Cubic Zn3MgO from first principles

This crystal was derived from Ca3MgO (Pm-3m) by replacing Ca by Zn.

Method
The geometry is from r2SCAN (our DFT code, 500 eV cutoff) under symmetry constraints. Values from the hybrid HSE06 (our DFT code), PBEsol (VASP) and the hybrid HSEsol+SOC (our DFT code) follow a separate relaxation.

Computing times, on virtual CPUs of a shared AMD EPYC server
Method | k-points | One run
r2SCAN (our DFT code) | 9×9×9 | 22 s on 1 CPU
r2SCAN (VASP) | 9×9×9 | not given
PBEsol (VASP) | 9×9×9 | not given
OFR2 (VASP) | 9×9×9 | not given
r2SCAN+rVV10 (our DFT code) | 9×9×9 | 29 s on 1 CPU
HSE06 (our DFT code) | 7×7×7 | 34 s on 2 CPUs
HSEsol+SOC (our DFT code) | 7×7×7 | 65 s on 8 CPUs
One run is the wall time to compute the 5-atom cell from scratch, at fixed geometry with those k-points, plus any analysis of its bands, orbitals and charges, which differs between methods.

A machine-learned potential finds that this structure, once disturbed, distorts and gains at least 480 meV per atom. HSE06 tends to make a metal's bands too wide and its moments too large, so a GGA is often nearer to measurement. HSEsol+SOC tends to make a metal's bands too wide and its moments too large, so a GGA is often nearer to measurement. HSEsol is HSE06's screened hybrid on PBEsol in place of PBE. The density of states is a broadened average over interpolated bands, and can be 20% or more from the value at the Fermi level itself.

Structure
The crystal is cubic (Pm-3m). Its primitive cell in fractional coordinates:
a, b, c = 4.243, 4.243, 4.243 Å; α, β, γ = 90°, 90°, 90°
O 0.5 0.5 0.5
Mg 0 0 0
Zn 0 0.5 0.5
Zn 0.5 0 0.5
Zn 0.5 0.5 0

Stability
At 0 K, r2SCAN finds almost no stiffness against one strain.

Properties
Property | Method and value
Formation energy (eV/atom) | r2SCAN gives −0.106, HSE06 gives −0.077, PBEsol gives −0.103
Volume per atom (Å³) | r2SCAN gives 15.28, HSE06 gives 15.65, PBEsol gives 15.25, HSEsol+SOC gives 15.10
Density of states at E_F (states/eV per atom) | r2SCAN gives 0.30, HSE06 gives 0.28, PBEsol gives 0.34, HSEsol+SOC gives 0.27
Highest phonon at Γ (cm⁻¹) | HSE06 gives 254, PBEsol gives 276, HSEsol+SOC gives 272

It has no band gap in r2SCAN, and the states at the Fermi level are mainly Zn s and Zn p. It has none in HSE06 or HSEsol+SOC either. The machine-learned potential MACE-MPA-0 disagrees on the highest TO phonon at Γ, giving 578 cm⁻¹.